Computed properties of La8Sb2SeS5 (Fmmm)

La8Sb2SeS5 was derived from La4SbSe3 (Pmmm) by replacing 83.3% of the Se by S in an ordered pattern.

r2SCAN: meta-GGA DFT (VASP), gave the structure
PBEsol: plane-wave DFT (VASP), relaxed for itself

Computing times, on virtual CPUs of a shared Intel Xeon server
Method | k-points | One run
r2SCAN (VASP) | 5×5×5 | 18 min on 16 CPUs
PBEsol (VASP) | 5×5×5 | 3.5 min on 12 CPUs
One run is the wall time to compute the 16-atom cell from scratch, at fixed geometry with those k-points, plus any analysis of its bands, orbitals and charges, which differs between methods.

The formation energy's elemental references include the S8 molecule. The density of states is a broadened average over interpolated bands, and can be 20% or more from the value at the Fermi level itself. The k-mesh alone can make changes of about 3% in the density of states, so its trend here is hardly resolved.

The crystal is orthorhombic (Fmmm). Its primitive cell in POSCAR format:
La8Sb2SeS5
1.0
-4.3135 6.1171 0
-4.3135 -6.1171 0
4.3135 0 8.6123
S Se Sb La
5 1 2 8
Direct
0.5 0 0.5
0.877 0.877 0.254
0.377 0.377 0.254
0.123 0.123 0.746
0.623 0.623 0.746
0 0.5 0.5
0.2476 0.7476 0.9952
0.7524 0.2524 0.0048
0 0 0
0.5 0.5 0
0.2556 0.2444 0.5
0.7444 0.7556 0.5
0.1385 0.6385 0.2644
0.6259 0.1259 0.2644
0.3741 0.8741 0.7356
0.8615 0.3615 0.7356

At 0 K, the machine-learned potential PET-MAD-S 1.6 finds no imaginary vibration in a supercell of 64 atoms. Its r2SCAN energy of mixing from La4SbSe3 and La4SbS3 in the Pmmm structure is +9 meV/atom.

Property | Method and value
Formation energy (eV/atom) | r2SCAN gives −2.140, PBEsol gives −1.903
Volume per atom (Å³) | r2SCAN gives 28.41, PBEsol gives 27.20
Density of states within 0.4 eV of E_F (states/eV per atom) | r2SCAN gives 0.52, PBEsol gives 0.52

It has no band gap in r2SCAN, and the states at the Fermi level are mainly La d and La f. N12 in the program VASP disagrees on the density of states within 0.4 eV of E_F, giving 0.83 states/eV per atom.